Relaxed structures: KLiTe

In strained KLiTe, one Li atom in 8 was replaced by Ni, Cd or Pb. All runs used one cell of 24 atoms, in which the atoms and the lattice normal to the strained plane relaxed.

KLiTe (P4/nmm), under +1.5% of biaxial strain in the (001) plane, relaxed in PBEsol (VASP):
{"group": "P4/nmm", "origin": 2, "cell": {"a": 4.849, "c": 7.551}, "sites": [["K", "2c", 0.25, 0.25, 0.6673], ["Li", "2a", 0.25, 0.75, 0], ["Te", "2c", 0.25, 0.25, 0.1978]]}

Ni substituting for Li in KLiTe (P4/nmm), under +1.5% of biaxial strain in the (001) plane, 1 in 8, spin-polarized, relaxed in PBEsol (VASP):
{"group": "I-4m2", "cell": {"a": 9.699, "c": 14.904}, "sites": [["K", "8i", 0, 0.2481, 0.8355], ["K", "8i", 0, 0.2493, 0.334], ["Li", "2b", 0, 0, 0.5], ["Li", "4f", 0, 0.5, 0.5015], ["Li", "8g", 0.2499, 0.2499, 0.5], ["Ni", "2a", 0, 0, 0], ["Te", "8i", 0, 0.2393, 0.0931], ["Te", "8i", 0, 0.2493, 0.5992]]}

Cd substituting for Li in KLiTe (P4/nmm), under +1.5% of biaxial strain in the (001) plane, 1 in 8, relaxed in PBEsol (VASP):
{"group": "I-4m2", "cell": {"a": 9.699, "c": 15.391}, "sites": [["Cd", "2a", 0, 0, 0], ["K", "8i", 0, 0.247, 0.3328], ["K", "8i", 0, 0.2492, 0.8327], ["Li", "2b", 0, 0, 0.5], ["Li", "4f", 0, 0.5, 0.5002], ["Li", "8g", 0.2499, 0.2499, 0.5], ["Te", "8i", 0, 0.251, 0.5987], ["Te", "8i", 0, 0.2623, 0.104]]}

Pb substituting for Li in KLiTe (P4/nmm), under +1.5% of biaxial strain in the (001) plane, 1 in 8, spin-polarized, relaxed in PBEsol (VASP):
{"group": "I-4m2", "cell": {"a": 9.699, "c": 15.615}, "sites": [["K", "8i", 0, 0.2439, 0.3313], ["K", "8i", 0, 0.2506, 0.8296], ["Li", "2b", 0, 0, 0.5], ["Li", "4f", 0, 0.5, 0.5017], ["Li", "8g", 0.2483, 0.2483, 0.5], ["Pb", "2a", 0, 0, 0], ["Te", "8i", 0, 0.2508, 0.5992], ["Te", "8i", 0, 0.2749, 0.1071]]}
